Relaxed structures from a DFT study of N on Ge's site in GeSi (F-43m); ordered model, neutral, N relaxed off the site

They can include metastable forms, forms that only their symmetry keeps from distorting, and reference structures, such as a clean host or a free molecule. Many lattices were held, and may come from another functional.

A supercell with the defect (31 Ge, 1 N and 32 Si atoms, net moment 1 μB), relaxed in r2SCAN:
64
Lattice="0 11.1066 0 -11.1066 0 0 0 0 11.1066" pbc="T T T"
Ge -5.559 0.006 0.007
Ge -2.767 2.766 0.043
Ge -5.53 5.53 0.006
Ge -0.007 5.559 0.008
N -0.36 0.359 0.36
Si -10.09 1.234 1.235
Si -1.235 10.09 1.235
Si -4.199 1.414 1.415
Si -7.007 4.12 1.376
Si -1.414 4.198 1.415
Si -9.722 6.964 1.374
Si -4.12 7.007 1.376
Si -6.965 9.721 1.374
Ge -11.1 8.461 2.672
Ge -8.461 11.099 2.672
Ge -2.767 0.042 2.768
Ge -5.595 2.792 2.793
Ge -0.042 2.766 2.768
Ge -8.349 5.556 2.765
Ge -2.792 5.595 2.793
Ge -5.556 8.349 2.765
Si -7.007 1.375 4.121
Si -9.721 4.14 4.141
Si -6.933 6.932 4.143
Si -1.376 7.007 4.121
Si -4.14 9.721 4.141
Si -1.414 1.414 4.2
Si -4.174 4.174 4.175
Si -9.721 9.72 4.169
Ge -5.53 0.005 5.531
Ge -0.006 5.53 5.531
Ge -8.319 8.319 5.532
Ge -0.007 0.006 5.56
Ge -8.349 2.764 5.557
Ge -2.792 2.792 5.596
Ge -5.557 5.556 5.557
Ge -2.764 8.349 5.557
Si -6.933 4.142 6.934
Si -9.694 6.905 6.906
Si -4.142 6.932 6.934
Si -6.905 9.694 6.906
Si -9.722 1.373 6.966
Si -4.12 1.375 7.008
Si -1.375 4.12 7.008
Si -1.373 9.721 6.966
Ge -8.319 5.531 8.32
Ge -11.082 8.29 8.292
Ge -5.531 8.319 8.32
Ge -8.291 11.082 8.292
Ge -5.556 2.764 8.35
Ge -2.764 5.556 8.35
Ge -11.1 2.671 8.462
Ge -2.671 11.099 8.461
Si -9.617 9.617 9.618
Si -6.965 1.373 9.722
Si -4.14 4.14 9.722
Si -9.721 4.169 9.721
Si -6.905 6.905 9.695
Si -1.373 6.964 9.723
Si -4.169 9.72 9.721
Si -1.235 1.234 10.091
Ge -8.461 2.671 11.1
Ge -8.291 8.29 11.083
Ge -2.671 8.461 11.1

A supercell with the defect (107 Ge, 1 N and 108 Si atoms, net moment 1 μB), relaxed in r2SCAN:
216
Lattice="0 16.6599 0 -16.6599 0 0 0 0 16.6599" pbc="T T T"
Ge -5.549 0.011 0.01
Ge -8.336 2.776 0.002
Ge -2.768 2.768 0.041
Ge -11.154 5.509 0.003
Ge -5.543 5.543 0.011
Ge -0.01 5.548 0.01
Ge -13.886 8.329 0
Ge -8.319 8.32 0.003
Ge -2.775 8.337 0.002
Ge -5.507 11.156 0.002
Ge -8.329 13.887 0
N -0.361 0.363 0.361
Si -15.649 1.232 1.233
Si -1.232 15.645 1.231
Si -9.731 1.384 1.384
Si -4.192 1.416 1.417
Si -12.581 4.084 1.377
Si -6.957 4.173 1.393
Si -1.419 4.192 1.418
Si -15.28 6.941 1.388
Si -9.746 6.925 1.383
Si -4.174 6.957 1.393
Si -12.502 9.725 1.383
Si -6.926 9.746 1.383
Si -1.385 9.729 1.384
Si -15.27 12.52 1.37
Si -9.725 12.501 1.384
Si -4.085 12.58 1.375
Si -12.521 15.268 1.37
Si -6.942 15.278 1.388
Ge -16.648 14.027 2.654
Ge -14.027 16.649 2.653
Ge -8.337 0.004 2.775
Ge -2.767 0.04 2.767
Ge -11.133 2.765 2.765
Ge -5.581 2.796 2.796
Ge -0.041 2.768 2.768
Ge -13.899 5.538 2.768
Ge -8.347 5.558 2.778
Ge -2.797 5.582 2.796
Ge -11.117 8.332 2.771
Ge -5.557 8.349 2.778
Ge -0.003 8.337 2.775
Ge -13.892 11.122 2.769
Ge -8.331 11.117 2.771
Ge -2.765 11.134 2.764
Ge -11.122 13.892 2.768
Ge -5.538 13.899 2.768
Si -12.581 1.375 4.083
Si -15.287 4.147 4.148
Si -1.375 12.58 4.084
Si -4.149 15.286 4.148
Si -6.957 1.393 4.173
Si -1.418 1.416 4.192
Si -9.74 4.159 4.159
Si -4.179 4.178 4.178
Si -12.505 6.932 4.153
Si -6.949 6.949 4.164
Si -1.394 6.957 4.173
Si -15.275 9.729 4.157
Si -9.719 9.718 4.156
Si -4.16 9.74 4.159
Si -12.499 12.498 4.162
Si -6.933 12.504 4.154
Si -15.276 15.276 4.165
Si -9.73 15.274 4.157
Ge -11.155 0.003 5.507
Ge -5.543 0.012 5.542
Ge -0.01 0.011 5.549
Ge -13.898 2.768 5.537
Ge -0.011 5.543 5.542
Ge -13.891 8.327 5.542
Ge -11.106 11.107 5.544
Ge -0.002 11.156 5.507
Ge -13.886 13.886 5.549
Ge -8.327 13.892 5.542
Ge -2.768 13.899 5.537
Ge -8.348 2.779 5.557
Ge -2.796 2.796 5.58
Ge -11.117 5.553 5.551
Ge -5.563 5.564 5.563
Ge -8.334 8.334 5.553
Ge -2.779 8.349 5.557
Ge -5.552 11.118 5.551
Si -15.279 1.388 6.942
Si -9.746 1.382 6.925
Si -12.504 4.153 6.932
Si -6.949 4.164 6.949
Si -15.276 6.929 6.93
Si -9.722 6.939 6.939
Si -4.164 6.949 6.949
Si -12.494 9.711 6.929
Si -6.939 9.721 6.939
Si -1.383 9.746 6.926
Si -15.274 12.5 6.935
Si -9.712 12.494 6.93
Si -4.155 12.504 6.933
Si -12.5 15.274 6.935
Si -6.93 15.276 6.93
Si -1.389 15.278 6.942
Si -4.173 1.393 6.957
Si -1.393 4.172 6.957
Ge -13.886 0.001 8.328
Ge -8.319 0.004 8.319
Ge -2.775 0.003 8.336
Ge -11.116 2.772 8.33
Ge -5.557 2.779 8.347
Ge -0.003 2.776 8.336
Ge -13.891 5.542 8.326
Ge -8.334 5.553 8.333
Ge -2.778 5.558 8.347
Ge -11.108 8.327 8.326
Ge -5.553 8.334 8.333
Ge -0.003 8.32 8.318
Ge -13.884 11.099 8.315
Ge -8.326 11.108 8.326
Ge -2.772 11.117 8.33
Ge -11.099 13.885 8.315
Ge -5.543 13.892 8.327
Ge 0 13.887 8.328
Si -12.502 1.383 9.725
Si -6.925 1.382 9.745
Si -1.385 1.384 9.73
Si -15.274 4.156 9.73
Si -9.719 4.156 9.718
Si -4.16 4.159 9.74
Si -12.494 6.928 9.711
Si -6.939 6.939 9.721
Si -1.383 6.925 9.746
Si -15.267 9.702 9.703
Si -9.714 9.713 9.713
Si -4.157 9.718 9.718
Si -12.486 12.485 9.699
Si -6.93 12.494 9.711
Si -1.384 12.501 9.725
Si -15.271 15.27 9.719
Si -9.703 15.267 9.703
Si -4.157 15.274 9.73
Ge -13.892 2.769 11.122
Ge -8.33 2.772 11.116
Ge -2.765 2.765 11.133
Ge -11.106 5.544 11.106
Ge -5.551 5.552 11.116
Ge -13.883 8.315 11.098
Ge -8.327 8.327 11.108
Ge -2.771 8.331 11.116
Ge -16.654 11.09 11.089
Ge -11.1 11.101 11.1
Ge -5.544 11.107 11.106
Ge -13.871 13.872 11.087
Ge -8.315 13.885 11.099
Ge -2.769 13.892 11.121
Ge -16.655 16.655 11.117
Ge -11.089 16.655 11.089
Ge -5.507 0.003 11.155
Ge -0.003 5.509 11.154
Si -15.27 1.37 12.521
Si -9.725 1.383 12.501
Si -12.499 4.161 12.499
Si -6.932 4.153 12.504
Si -15.274 6.935 12.5
Si -9.711 6.929 12.494
Si -4.154 6.932 12.504
Si -12.485 9.698 12.485
Si -6.93 9.711 12.494
Si -1.384 9.725 12.501
Si -15.245 12.464 12.464
Si -9.699 12.485 12.486
Si -4.162 12.498 12.499
Si -12.465 15.246 12.465
Si -6.936 15.273 12.5
Si -1.37 15.268 12.52
Si -4.083 1.375 12.581
Si -1.377 4.084 12.58
Ge -16.631 13.847 13.847
Ge -13.848 16.632 13.848
Ge -8.329 0.001 13.886
Ge -11.122 2.769 13.892
Ge -5.537 2.768 13.898
Ge -8.326 5.542 13.89
Ge -2.768 5.538 13.898
Ge -13.886 5.55 13.886
Ge -11.099 8.315 13.883
Ge -5.542 8.327 13.891
Ge 0 8.329 13.886
Ge -13.871 11.086 13.87
Ge -8.315 11.099 13.884
Ge -2.769 11.122 13.892
Ge -11.087 13.872 13.871
Ge -5.55 13.886 13.886
Ge -16.652 2.656 14.024
Ge -2.654 16.649 14.026
Si -12.465 12.464 15.245
Si -15.18 15.177 15.18
Si -12.521 1.37 15.27
Si -6.942 1.388 15.279
Si -4.149 4.147 15.286
Si -15.277 4.162 15.276
Si -9.73 4.156 15.274
Si -12.501 6.935 15.274
Si -6.93 6.929 15.275
Si -1.388 6.941 15.279
Si -15.27 9.719 15.27
Si -9.703 9.702 15.267
Si -4.157 9.729 15.274
Si -6.936 12.5 15.274
Si -1.37 12.52 15.269
Si -9.72 15.27 15.27
Si -4.165 15.276 15.276
Si -1.233 1.232 15.649
Ge -13.847 13.847 16.631
Ge -2.655 14.027 16.647
Ge -14.025 2.656 16.652
Ge -16.655 11.118 16.655
Ge -11.089 11.09 16.653
Ge -11.118 16.655 16.654

A supercell with the defect (31 Ge, 1 N and 32 Si atoms, net moment 1 μB), relaxed in HSE06 with r2SCAN's correction to the forces for the k-mesh:
64
Lattice="0 11.0927 0 -11.0927 0 0 0 0 11.0927" pbc="T T T"
Ge -5.553 0.008 0.006
Ge -2.762 2.763 0.043
Ge -5.522 5.522 0.005
Ge -0.008 5.554 0.006
N -0.353 0.354 0.352
Si -10.082 1.231 1.23
Si -1.232 10.081 1.23
Si -4.196 1.413 1.414
Si -7.002 4.114 1.372
Si -1.415 4.194 1.414
Si -9.711 6.956 1.372
Si -4.117 6.999 1.373
Si -6.958 9.709 1.371
Ge -11.087 8.453 2.665
Ge -8.453 11.087 2.665
Ge -2.762 0.044 2.761
Ge -5.59 2.79 2.787
Ge -0.044 2.763 2.761
Ge -8.339 5.551 2.759
Ge -2.79 5.591 2.788
Ge -5.55 8.34 2.759
Si -7.001 1.372 4.115
Si -9.711 4.133 4.133
Si -6.926 6.924 4.137
Si -1.374 6.999 4.115
Si -4.135 9.708 4.133
Si -1.415 1.413 4.195
Si -4.172 4.169 4.17
Si -9.711 9.708 4.164
Ge -5.522 0.006 5.521
Ge -8.339 2.762 5.548
Ge -0.007 5.522 5.52
Ge -5.55 5.551 5.549
Ge -8.309 8.31 5.522
Ge -2.76 8.34 5.548
Ge -0.007 0.008 5.551
Ge -2.789 2.79 5.588
Si -6.926 4.136 6.925
Si -9.684 6.894 6.894
Si -4.138 6.924 6.925
Si -6.897 9.682 6.895
Si -9.711 1.371 6.957
Si -4.116 1.372 7
Si -1.374 4.114 7
Si -1.373 9.709 6.957
Ge -5.549 2.762 8.338
Ge -8.309 5.526 8.307
Ge -2.76 5.55 8.338
Ge -11.069 8.279 8.277
Ge -5.524 8.31 8.307
Ge -8.279 11.07 8.277
Ge -11.086 2.668 8.451
Ge -2.667 11.087 8.451
Si -9.605 9.602 9.604
Si -6.958 1.371 9.71
Si -4.134 4.133 9.71
Si -9.711 4.164 9.709
Si -6.896 6.894 9.682
Si -1.373 6.956 9.71
Si -4.166 9.708 9.709
Si -1.232 1.231 10.081
Ge -8.453 2.668 11.084
Ge -8.278 8.278 11.068
Ge -2.667 8.453 11.085

A supercell with the defect (31 Ge, 1 N and 32 Si atoms, net moment 1 μB), relaxed in PBEsol with r2SCAN's correction to the forces for the k-mesh:
64
Lattice="0 11.1205 0 -11.1205 0 0 0 0 11.1205" pbc="T T T"
Ge -5.566 0.009 0.006
Ge -2.766 2.765 0.036
Ge -5.538 5.542 0.006
Ge -0.008 5.566 0.006
N -0.343 0.344 0.342
Si -10.101 1.226 1.229
Si -1.229 10.099 1.227
Si -4.204 1.416 1.416
Si -7.019 4.123 1.374
Si -1.416 4.199 1.415
Si -9.735 6.973 1.375
Si -4.123 7.018 1.375
Si -6.974 9.732 1.374
Ge -11.114 8.475 2.668
Ge -8.472 11.115 2.668
Ge -2.765 0.041 2.764
Ge -5.603 2.797 2.795
Ge -0.037 2.765 2.765
Ge -8.36 5.563 2.766
Ge -2.796 5.602 2.794
Ge -5.562 8.36 2.766
Si -7.02 1.375 4.122
Si -9.734 4.144 4.145
Si -6.943 6.94 4.145
Si -1.377 7.018 4.122
Si -4.146 9.733 4.145
Si -1.417 1.416 4.203
Si -4.181 4.18 4.179
Si -9.735 9.734 4.173
Ge -5.538 0.012 5.536
Ge -0.008 5.542 5.537
Ge -8.332 8.331 5.536
Ge -0.007 0.009 5.565
Ge -8.36 2.767 5.561
Ge -2.797 2.797 5.601
Ge -5.565 5.566 5.563
Ge -2.768 8.36 5.561
Si -6.941 4.144 6.94
Si -9.705 6.916 6.917
Si -4.147 6.94 6.942
Si -6.917 9.703 6.915
Si -9.734 1.374 6.974
Si -4.124 1.375 7.018
Si -1.376 4.123 7.017
Si -1.376 9.732 6.973
Ge -8.33 5.537 8.329
Ge -11.093 8.31 8.309
Ge -5.538 8.331 8.329
Ge -8.31 11.092 8.309
Ge -5.562 2.767 8.359
Ge -2.767 5.562 8.359
Ge -11.118 2.671 8.472
Ge -2.67 11.115 8.47
Si -6.976 1.375 9.733
Si -4.146 4.144 9.733
Si -9.735 4.173 9.733
Si -6.919 6.916 9.703
Si -1.377 6.973 9.734
Si -9.668 9.664 9.667
Si -4.176 9.734 9.733
Si -1.231 1.226 10.099
Ge -8.473 2.672 11.116
Ge -8.31 8.31 11.093
Ge -2.67 8.475 11.112
